Relaxed structures: Li2TaNbO6

Shear strain was applied to Li2TaNbO6 between [11-20] and [1-100]. The strain is the decrease of the right angle between them, in hundredths of a radian. Indices refer to the conventional cell of the ordered crystal (R-3). Only the atoms relaxed in the strained cells.

Li2TaNbO6 (R-3), +1.12% shear strain between [11-20] and [1-100], relaxed in PBE (VASP):
{"group": "P-1", "cell": {"a": 5.185, "b": 5.21, "c": 5.503, "alpha": 61.94, "beta": 61.99, "gamma": 60.48}, "sites": [["Li", "2i", 0.2223, 0.2221, 0.3323], ["Nb", "1h", 0.5, 0.5, 0.5], ["O", "2i", 0.1292, 0.3703, 0.7427], ["O", "2i", 0.2438, 0.8699, 0.257], ["O", "2i", 0.3692, 0.7576, 0.7431], ["Ta", "1a", 0, 0, 0]]}

Li2TaNbO6 (R-3), +2.25% shear strain between [11-20] and [1-100], relaxed in PBE (VASP):
{"group": "P-1", "cell": {"a": 5.16, "b": 5.211, "c": 5.495, "alpha": 62.1, "beta": 62.2, "gamma": 60.97}, "sites": [["Li", "2i", 0.2219, 0.2216, 0.3324], ["Nb", "1h", 0.5, 0.5, 0.5], ["O", "2i", 0.1285, 0.3706, 0.7424], ["O", "2i", 0.2449, 0.8696, 0.2569], ["O", "2i", 0.3684, 0.7581, 0.7433], ["Ta", "1a", 0, 0, 0]]}

Li2TaNbO6 (R-3), +3.38% shear strain between [11-20] and [1-100], relaxed in PBE (VASP):
{"group": "P-1", "cell": {"a": 5.134, "b": 5.211, "c": 5.487, "alpha": 62.25, "beta": 62.41, "gamma": 61.46}, "sites": [["Li", "2i", 0.2216, 0.221, 0.3325], ["Nb", "1h", 0.5, 0.5, 0.5], ["O", "2i", 0.1278, 0.3708, 0.7422], ["O", "2i", 0.246, 0.8693, 0.2567], ["O", "2i", 0.3676, 0.7585, 0.7434], ["Ta", "1a", 0, 0, 0]]}
